Relaxed structures: Sn

Films of Sn were cut with (001), (110), (111) or (311) faces. Hydrogen caps every broken bond. The in-plane lattice was held at the bulk's, and all atoms relaxed.

The (001) surface of Sn (Fd-3m), 10.0 Å film, hydrogen-capped, relaxed in PBE (Quantum ESPRESSO):
10
Lattice="4.7092 0 0 0 4.7092 0 0 0 23.337" pbc="T T F"
H 0.967 0 6.551
H 3.742 0 6.551
Sn 2.355 0 7.591
Sn 2.355 2.355 9.201
Sn 0 2.355 10.846
Sn 0 0 12.491
Sn 2.355 0 14.136
Sn 2.355 2.355 15.746
H 0.967 2.355 16.786
H 3.742 2.355 16.786

The (111) surface of Sn (Fd-3m), 11.5 Å film, hydrogen-capped, relaxed in PBE (Quantum ESPRESSO):
8
Lattice="4.7092 0 0 -2.3546 4.0783 0 0 0 25.1425" pbc="T T F"
H 0 0 6.581
Sn 0 0 8.328
Sn 2.355 1.359 9.229
Sn 2.355 1.359 12.092
Sn 0 2.719 13.051
Sn 0 2.719 15.913
Sn 0 0 16.815
H 0 0 18.562

The (311) surface of Sn (Fd-3m), 10.0 Å film, hydrogen-capped, relaxed in PBE (Quantum ESPRESSO):
16
Lattice="4.7092 0 0 -2.3546 7.8094 0 0 0 25.5746" pbc="T T F"
H 2.355 3.691 6.668
H 2.355 6.382 7.394
Sn 2.355 4.768 8.031
H 0 0.64 8.587
Sn 0 4.272 9.557
Sn 0 1.476 10.119
Sn 2.355 0.714 11.548
Sn 0 5.692 12.044
Sn 2.355 4.958 13.531
Sn 2.355 2.126 14.027
Sn 0 1.364 15.456
Sn 2.355 6.377 16.017
H 0 2.2 16.988
Sn 0 5.881 17.544
H 0 4.268 18.181
H 0 6.958 18.907
